Relaxed structures from a DFT study of P on N's site in Si3N4 (P31c)

They can include metastable forms and reference structures, such as a clean host or a free molecule. Learned potentials proposed many of the starting structures, and made any amorphous part.

A periodic cell (N47PSi36, charge -4), relaxed in DD-RSH-CAM:
84
Lattice="3.8763 -6.7139 5.6197 -7.7525 0 5.6197 -3.8763 -6.7139 -5.6197" pbc="T T T"
N -3.839 -6.739 -4.006
N -6.338 -6.617 -2.646
N -2.546 -4.614 -2.601
N -2.632 -8.806 -2.535
N -5.282 -8.995 -1.471
N -1.43 -11.141 -1.317
N -3.903 -6.616 -1.272
N -8.796 -6.481 -1.266
N -1.003 -6.386 -1.273
N -5.588 -4.349 -1.271
N -1.129 -2.623 -1.278
Si -5.5 -6.095 -1.199
Si -2.559 -5.6 -1.167
Si -3.58 -8.426 -0.968
Si -5.973 -9.652 0.026
Si -7.943 -7.314 0.013
Si -0.258 -7.299 0.03
Si -5.22 -3.249 -0.012
Si -2.3 -2.873 -0.011
Si -1.468 -9.948 0.139
P -3.679 -10.378 0.197
N -6.334 -6.702 0.2
N -2.672 -4.551 0.2
Si -2.623 -8.07 1.232
N -8.761 -7.006 1.539
N -1.03 -6.956 1.514
N -5.009 -4.048 1.532
N -1.667 -2.3 1.485
N -1.073 -10.879 1.618
Si -5.505 -7.257 1.636
Si -3.548 -5.041 1.633
Si -1.607 -0.565 1.635
Si 0.364 -11.755 1.658
N -5.756 -8.967 1.673
Si -10.282 -7.858 1.68
N -3.905 -6.689 1.653
N -7.719 -4.456 2.501
N 0.009 -4.413 2.63
N -3.925 -11.182 2.712
Si -4.113 -12.863 2.842
Si -2.32 -10.506 2.767
Si -7.972 -6.142 2.82
Si -0.25 -6.13 2.792
Si -6.146 -3.821 2.813
Si -9.065 -3.434 2.811
Si -1.365 -3.354 2.84
Si -5.259 -10.108 2.87
N -2.714 -8.835 2.94
Si 1.605 -3.776 2.933
N -6.482 -11.346 3.027
N 1.418 -6.663 3.018
N -6.326 -6.616 3.022
N -2.604 -4.592 3.007
N -6.538 -2.135 3.007
N -1.052 -6.435 4.328
N -5.036 -9.295 4.389
Si -3.54 -8.394 4.377
N -3.883 -6.703 4.446
Si 2.292 -6.111 4.43
Si -2.569 -5.586 4.432
N -5.552 -4.382 4.356
Si -6.427 -12.32 4.462
Si -5.506 -6.125 4.453
Si -7.398 -1.714 4.464
N -7.735 -8.972 5.344
N 0.01 -8.922 5.317
N -3.815 -2.267 5.382
Si -6.19 -9.599 5.642
Si -0.203 -7.222 5.609
Si -5.154 -3.274 5.657
N -2.61 -8.784 5.804
N -6.326 -6.752 5.822
N 1.466 -6.772 5.795
N -2.779 -4.592 5.811
N -6.456 -2.117 5.839
N -6.483 -11.308 5.852
N -1.022 -6.997 7.15
N -5.549 -9.02 7.173
Si -2.558 -7.819 7.24
N -5.06 -4.093 7.191
Si -5.522 -7.279 7.258
N -3.884 -6.712 7.277
Si -3.586 -4.997 7.274
N -3.847 -6.748 10.074
